Relaxed structures: InAl4P5

Hydrostatic pressure was applied to InAl4P5. The atoms and the lattice relaxed at each pressure.

InAl4P5 (R3m), relaxed in HSE06 (our DFT code):
{"group": "R3m", "cell": {"a": 3.929, "c": 48.211}, "sites": [["Al", "3a", 0, 0, 0.2008], ["Al", "3a", 0, 0, 0.5992], ["Al", "3a", 0, 0, 0.8023], ["Al", "3a", 0, 0, 0.9975], ["In", "3a", 0, 0, 0.4004], ["P", "3a", 0, 0, 0.0464], ["P", "3a", 0, 0, 0.25], ["P", "3a", 0, 0, 0.4533], ["P", "3a", 0, 0, 0.6484], ["P", "3a", 0, 0, 0.8516]]}

InAl4P5 (R3m), relaxed in r2SCAN+D3(BJ) (our DFT code):
{"group": "R3m", "cell": {"a": 3.914, "c": 48.049}, "sites": [["Al", "3a", 0, 0, 0.2008], ["Al", "3a", 0, 0, 0.5992], ["Al", "3a", 0, 0, 0.8024], ["Al", "3a", 0, 0, 0.9975], ["In", "3a", 0, 0, 0.4005], ["P", "3a", 0, 0, 0.0463], ["P", "3a", 0, 0, 0.25], ["P", "3a", 0, 0, 0.4534], ["P", "3a", 0, 0, 0.6484], ["P", "3a", 0, 0, 0.8516]]}

InAl4P5 (R3m), relaxed in OFR2 (VASP):
{"group": "R3m", "cell": {"a": 3.919, "c": 48.101}, "sites": [["Al", "3a", 0, 0, 0.0025], ["Al", "3a", 0, 0, 0.1977], ["Al", "3a", 0, 0, 0.4007], ["Al", "3a", 0, 0, 0.7992], ["In", "3a", 0, 0, 0.5995], ["P", "3a", 0, 0, 0.1484], ["P", "3a", 0, 0, 0.3516], ["P", "3a", 0, 0, 0.5467], ["P", "3a", 0, 0, 0.75], ["P", "3a", 0, 0, 0.9537]]}

InAl4P5 (R3m), relaxed in PBEsol+D3 (SIESTA):
{"group": "R3m", "cell": {"a": 3.921, "c": 48.108}, "sites": [["Al", "3a", 0, 0, 0.0025], ["Al", "3a", 0, 0, 0.1977], ["Al", "3a", 0, 0, 0.4008], ["Al", "3a", 0, 0, 0.7992], ["In", "3a", 0, 0, 0.5994], ["P", "3a", 0, 0, 0.1484], ["P", "3a", 0, 0, 0.3515], ["P", "3a", 0, 0, 0.5467], ["P", "3a", 0, 0, 0.75], ["P", "3a", 0, 0, 0.9536]]}

InAl4P5 (R3m), at 1.5 GPa, relaxed in HSE06 (our DFT code):
{"group": "R3m", "cell": {"a": 3.907, "c": 47.945}, "sites": [["Al", "3a", 0, 0, 0.2008], ["Al", "3a", 0, 0, 0.5992], ["Al", "3a", 0, 0, 0.8024], ["Al", "3a", 0, 0, 0.9975], ["In", "3a", 0, 0, 0.4005], ["P", "3a", 0, 0, 0.0463], ["P", "3a", 0, 0, 0.25], ["P", "3a", 0, 0, 0.4533], ["P", "3a", 0, 0, 0.6484], ["P", "3a", 0, 0, 0.8516]]}

InAl4P5 (R3m), at 1.5 GPa, relaxed in PBEsol (our DFT code):
{"group": "R3m", "cell": {"a": 3.9, "c": 47.837}, "sites": [["Al", "3a", 0, 0, 0.0025], ["Al", "3a", 0, 0, 0.1977], ["Al", "3a", 0, 0, 0.4008], ["Al", "3a", 0, 0, 0.7993], ["In", "3a", 0, 0, 0.5994], ["P", "3a", 0, 0, 0.1484], ["P", "3a", 0, 0, 0.3515], ["P", "3a", 0, 0, 0.5467], ["P", "3a", 0, 0, 0.75], ["P", "3a", 0, 0, 0.9536]]}

InAl4P5 (R3m), at 1.5 GPa, relaxed in r2SCAN (our DFT code):
{"group": "R3m", "cell": {"a": 3.909, "c": 47.982}, "sites": [["Al", "3a", 0, 0, 0.0025], ["Al", "3a", 0, 0, 0.1976], ["Al", "3a", 0, 0, 0.4008], ["Al", "3a", 0, 0, 0.7992], ["In", "3a", 0, 0, 0.5995], ["P", "3a", 0, 0, 0.1484], ["P", "3a", 0, 0, 0.3516], ["P", "3a", 0, 0, 0.5466], ["P", "3a", 0, 0, 0.75], ["P", "3a", 0, 0, 0.9537]]}

InAl4P5 (R3m), at 1.5 GPa, relaxed in r2SCAN+D3(BJ) (our DFT code):
{"group": "R3m", "cell": {"a": 3.893, "c": 47.791}, "sites": [["Al", "3a", 0, 0, 0.2008], ["Al", "3a", 0, 0, 0.5992], ["Al", "3a", 0, 0, 0.8024], ["Al", "3a", 0, 0, 0.9975], ["In", "3a", 0, 0, 0.4006], ["P", "3a", 0, 0, 0.0462], ["P", "3a", 0, 0, 0.25], ["P", "3a", 0, 0, 0.4534], ["P", "3a", 0, 0, 0.6484], ["P", "3a", 0, 0, 0.8516]]}

InAl4P5 (R3m), at 1.5 GPa, relaxed in OFR2 (VASP):
{"group": "R3m", "cell": {"a": 3.896, "c": 47.83}, "sites": [["Al", "3a", 0, 0, 0.2008], ["Al", "3a", 0, 0, 0.5992], ["Al", "3a", 0, 0, 0.8023], ["Al", "3a", 0, 0, 0.9975], ["In", "3a", 0, 0, 0.4005], ["P", "3a", 0, 0, 0.0463], ["P", "3a", 0, 0, 0.25], ["P", "3a", 0, 0, 0.4533], ["P", "3a", 0, 0, 0.6484], ["P", "3a", 0, 0, 0.8516]]}

InAl4P5 (R3m), at 1.5 GPa, relaxed in PBEsol+D3 (SIESTA):
{"group": "R3m", "cell": {"a": 3.898, "c": 47.833}, "sites": [["Al", "3a", 0, 0, 0.2008], ["Al", "3a", 0, 0, 0.5992], ["Al", "3a", 0, 0, 0.8023], ["Al", "3a", 0, 0, 0.9974], ["In", "3a", 0, 0, 0.4006], ["P", "3a", 0, 0, 0.0463], ["P", "3a", 0, 0, 0.25], ["P", "3a", 0, 0, 0.4533], ["P", "3a", 0, 0, 0.6484], ["P", "3a", 0, 0, 0.8516]]}

InAl4P5 (R3m), at 3 GPa, relaxed in HSE06 (our DFT code):
{"group": "R3m", "cell": {"a": 3.886, "c": 47.698}, "sites": [["Al", "3a", 0, 0, 0.2008], ["Al", "3a", 0, 0, 0.5992], ["Al", "3a", 0, 0, 0.8024], ["Al", "3a", 0, 0, 0.9975], ["In", "3a", 0, 0, 0.4006], ["P", "3a", 0, 0, 0.0463], ["P", "3a", 0, 0, 0.25], ["P", "3a", 0, 0, 0.4534], ["P", "3a", 0, 0, 0.6484], ["P", "3a", 0, 0, 0.8516]]}

InAl4P5 (R3m), at 3 GPa, relaxed in PBEsol (our DFT code):
{"group": "R3m", "cell": {"a": 3.879, "c": 47.58}, "sites": [["Al", "3a", 0, 0, 0.0025], ["Al", "3a", 0, 0, 0.1977], ["Al", "3a", 0, 0, 0.4008], ["Al", "3a", 0, 0, 0.7993], ["In", "3a", 0, 0, 0.5994], ["P", "3a", 0, 0, 0.1484], ["P", "3a", 0, 0, 0.3515], ["P", "3a", 0, 0, 0.5467], ["P", "3a", 0, 0, 0.75], ["P", "3a", 0, 0, 0.9537]]}

InAl4P5 (R3m), at 3 GPa, relaxed in r2SCAN (our DFT code):
{"group": "R3m", "cell": {"a": 3.888, "c": 47.734}, "sites": [["Al", "3a", 0, 0, 0.2008], ["Al", "3a", 0, 0, 0.5992], ["Al", "3a", 0, 0, 0.8024], ["Al", "3a", 0, 0, 0.9975], ["In", "3a", 0, 0, 0.4006], ["P", "3a", 0, 0, 0.0462], ["P", "3a", 0, 0, 0.25], ["P", "3a", 0, 0, 0.4534], ["P", "3a", 0, 0, 0.6484], ["P", "3a", 0, 0, 0.8516]]}

InAl4P5 (R3m), at 3 GPa, relaxed in r2SCAN+D3(BJ) (our DFT code):
{"group": "R3m", "cell": {"a": 3.872, "c": 47.55}, "sites": [["Al", "3a", 0, 0, 0.2008], ["Al", "3a", 0, 0, 0.5992], ["Al", "3a", 0, 0, 0.8024], ["Al", "3a", 0, 0, 0.9974], ["In", "3a", 0, 0, 0.4007], ["P", "3a", 0, 0, 0.0462], ["P", "3a", 0, 0, 0.25], ["P", "3a", 0, 0, 0.4534], ["P", "3a", 0, 0, 0.6484], ["P", "3a", 0, 0, 0.8516]]}

InAl4P5 (R3m), at 3 GPa, relaxed in OFR2 (VASP):
{"group": "R3m", "cell": {"a": 3.875, "c": 47.577}, "sites": [["Al", "3a", 0, 0, 0.2008], ["Al", "3a", 0, 0, 0.5992], ["Al", "3a", 0, 0, 0.8023], ["Al", "3a", 0, 0, 0.9974], ["In", "3a", 0, 0, 0.4006], ["P", "3a", 0, 0, 0.0462], ["P", "3a", 0, 0, 0.25], ["P", "3a", 0, 0, 0.4533], ["P", "3a", 0, 0, 0.6484], ["P", "3a", 0, 0, 0.8516]]}

InAl4P5 (R3m), at 3 GPa, relaxed in PBEsol+D3 (SIESTA):
{"group": "R3m", "cell": {"a": 3.877, "c": 47.577}, "sites": [["Al", "3a", 0, 0, 0.2008], ["Al", "3a", 0, 0, 0.5991], ["Al", "3a", 0, 0, 0.8023], ["Al", "3a", 0, 0, 0.9974], ["In", "3a", 0, 0, 0.4007], ["P", "3a", 0, 0, 0.0463], ["P", "3a", 0, 0, 0.25], ["P", "3a", 0, 0, 0.4534], ["P", "3a", 0, 0, 0.6484], ["P", "3a", 0, 0, 0.8516]]}

InAl4P5 (R3m), at 4.5 GPa, relaxed in HSE06 (our DFT code):
{"group": "R3m", "cell": {"a": 3.867, "c": 47.467}, "sites": [["Al", "3a", 0, 0, 0.0026], ["Al", "3a", 0, 0, 0.1976], ["Al", "3a", 0, 0, 0.4008], ["Al", "3a", 0, 0, 0.7992], ["In", "3a", 0, 0, 0.5994], ["P", "3a", 0, 0, 0.1484], ["P", "3a", 0, 0, 0.3516], ["P", "3a", 0, 0, 0.5466], ["P", "3a", 0, 0, 0.75], ["P", "3a", 0, 0, 0.9538]]}

InAl4P5 (R3m), at 4.5 GPa, relaxed in PBEsol (our DFT code):
{"group": "R3m", "cell": {"a": 3.859, "c": 47.34}, "sites": [["Al", "3a", 0, 0, 0.0026], ["Al", "3a", 0, 0, 0.1977], ["Al", "3a", 0, 0, 0.4009], ["Al", "3a", 0, 0, 0.7993], ["In", "3a", 0, 0, 0.5993], ["P", "3a", 0, 0, 0.1484], ["P", "3a", 0, 0, 0.3516], ["P", "3a", 0, 0, 0.5466], ["P", "3a", 0, 0, 0.75], ["P", "3a", 0, 0, 0.9537]]}

InAl4P5 (R3m), at 4.5 GPa, relaxed in r2SCAN (our DFT code):
{"group": "R3m", "cell": {"a": 3.868, "c": 47.502}, "sites": [["Al", "3a", 0, 0, 0.0026], ["Al", "3a", 0, 0, 0.1976], ["Al", "3a", 0, 0, 0.4008], ["Al", "3a", 0, 0, 0.7992], ["In", "3a", 0, 0, 0.5993], ["P", "3a", 0, 0, 0.1484], ["P", "3a", 0, 0, 0.3516], ["P", "3a", 0, 0, 0.5466], ["P", "3a", 0, 0, 0.75], ["P", "3a", 0, 0, 0.9538]]}

InAl4P5 (R3m), at 4.5 GPa, relaxed in r2SCAN+D3(BJ) (our DFT code):
{"group": "R3m", "cell": {"a": 3.853, "c": 47.324}, "sites": [["Al", "3a", 0, 0, 0.0026], ["Al", "3a", 0, 0, 0.1976], ["Al", "3a", 0, 0, 0.4009], ["Al", "3a", 0, 0, 0.7992], ["In", "3a", 0, 0, 0.5993], ["P", "3a", 0, 0, 0.1484], ["P", "3a", 0, 0, 0.3516], ["P", "3a", 0, 0, 0.5465], ["P", "3a", 0, 0, 0.75], ["P", "3a", 0, 0, 0.9538]]}

InAl4P5 (R3m), at 4.5 GPa, relaxed in OFR2 (VASP):
{"group": "R3m", "cell": {"a": 3.855, "c": 47.341}, "sites": [["Al", "3a", 0, 0, 0.2008], ["Al", "3a", 0, 0, 0.5992], ["Al", "3a", 0, 0, 0.8023], ["Al", "3a", 0, 0, 0.9974], ["In", "3a", 0, 0, 0.4007], ["P", "3a", 0, 0, 0.0462], ["P", "3a", 0, 0, 0.25], ["P", "3a", 0, 0, 0.4534], ["P", "3a", 0, 0, 0.6484], ["P", "3a", 0, 0, 0.8516]]}

InAl4P5 (R3m), at 4.5 GPa, relaxed in PBEsol+D3 (SIESTA):
{"group": "R3m", "cell": {"a": 3.857, "c": 47.338}, "sites": [["Al", "3a", 0, 0, 0.0027], ["Al", "3a", 0, 0, 0.1977], ["Al", "3a", 0, 0, 0.4009], ["Al", "3a", 0, 0, 0.7993], ["In", "3a", 0, 0, 0.5992], ["P", "3a", 0, 0, 0.1484], ["P", "3a", 0, 0, 0.3516], ["P", "3a", 0, 0, 0.5466], ["P", "3a", 0, 0, 0.75], ["P", "3a", 0, 0, 0.9538]]}
